MoNbRe2 (C2/m)

MoNbRe2 was built from TiNbW2 (C2/m; itself made from W by substitution) by replacing W by Re, then replacing Ti by Ta, then replacing Ta by Mo.

Structure relaxed by r2SCAN in the program VASP. Also run on that structure: all-electron PBE (FLEUR). Relaxed separately: PBEsol (VASP) and the machine-learned potential SevenNet-0.

Computing times, on virtual CPUs of a shared server
Method | k-points | One run
r2SCAN (VASP) | 8×8×14 | not given
r2SCAN (GPAW) | 8×8×14 | 4.3 min on 8 CPUs
PBEsol (VASP) | 8×8×14 | not given
PBE (FLEUR) | 8×8×14 | not given
SevenNet-0 | n/a | under 1 s on 1 CPU
One run is the wall time to compute the 4-atom cell from scratch, at fixed geometry with those k-points, plus any analysis of its bands, orbitals and charges, which differs between methods.

The density of states is a broadened average over interpolated bands, and can be 20% or more from the value at the Fermi level itself. The Fermi velocity is from interpolated bands, which at times puts it 10 to 20% too low.

The crystal is monoclinic (C2/m). Its primitive cell in POSCAR format:
MoNbRe2
1.0
-0.9221 -4.46 -2.5641
-0.9221 4.46 -2.5641
2.7346 0 -0.0112
Mo Nb Re
1 1 2
Direct
0 0 0
0.5 0.5 0
0 0.5 0.5
0.5 0 0.5

Property | r2SCAN | PBEsol | SevenNet-0 | PBE
Formation energy (eV/atom) | −0.087 | −0.040 | −0.115 | n/a
Volume per atom (Å³) | 15.66 | 15.39 | 16.03 | n/a
Bulk modulus (GPa) | n/a | n/a | 295 | n/a
Density of states at E_F (states/eV per atom) | 0.69 | 0.74 | n/a | 0.75
Mean Fermi velocity (10⁵ m/s) | 6.5 | 6.2 | n/a | 6.2

It has no band gap in r2SCAN, and the states at the Fermi level are mainly Re d and Mo d.

At 0 K, SevenNet-0 finds a vibration that is very soft or unstable.